Trigonal ScInSiS from first principles

This crystal was built from ScInCS (P3m1; itself made from InN by substitution) by replacing C by Si.

Method
We optimised the atoms and lattice with plane-wave PBE+D3(BJ), keeping the symmetry. For comparison we relaxed it with r2SCAN+rVV10.

Computing times, on virtual CPUs of a shared Intel Xeon (Granite Rapids) server
Method | k-points | One run
PBE+D3(BJ) | 10×10×5 | 36 s on 1 CPU
r2SCAN+rVV10 | 10×10×5 | 49 s on 1 CPU
One run is the wall time to compute the 4-atom cell from scratch, at fixed geometry with those k-points, plus any analysis of its bands, orbitals and charges, which differs between methods.

An atom moved by 0.9 Å as the cell relaxed, so its bonds may not be those that it was built with. The cell's proportions changed by 26% as it relaxed. The density of states is a broadened average over interpolated bands, and can be 20% or more from the value at the Fermi level itself. The orbitals' densities at the program's own Fermi level add up to more than the PBE+D3(BJ) density of states. Two such values in three are over 10% too low, and some by half. The formation energy's elemental references include the S8 molecule. The Fermi velocity is from interpolated bands, which at times puts it 10 to 20% too low.

Structure
The crystal is trigonal (P3m1). Its primitive cell in extended XYZ format, in Å:
4
Lattice="2.1835 3.7819 0 -4.367 0 0 0 0 5.7938" pbc="T T T"
Si 0 0 5.233
S -2.184 1.261 2.649
Sc 0 0 2.33
In -2.184 1.261 5.779

Properties
Formation energy (eV/atom): PBE+D3(BJ) gives −0.626, r2SCAN+rVV10 gives −0.763
Volume per atom (Å³): PBE+D3(BJ) gives 23.92, r2SCAN+rVV10 gives 24.41
Bulk modulus (GPa): PBE+D3(BJ) gives 54
Density of states at E_F (states/eV per atom): PBE+D3(BJ) gives 0.18, r2SCAN+rVV10 gives 0.16
Shear modulus (GPa): PBE+D3(BJ) gives 23
Debye temperature from elasticity (K): PBE+D3(BJ) gives 281
Highest phonon at Γ (cm⁻¹): PBE+D3(BJ) gives 322, r2SCAN+rVV10 gives 330
Mean Fermi velocity (10⁵ m/s): PBE+D3(BJ) gives 2.6, r2SCAN+rVV10 gives 2.6

It has no band gap in PBE+D3(BJ), and the states at the Fermi level are mainly Sc d and Si p.

Stability
At 0 K, PBE+D3(BJ) finds no imaginary vibration at the zone centre.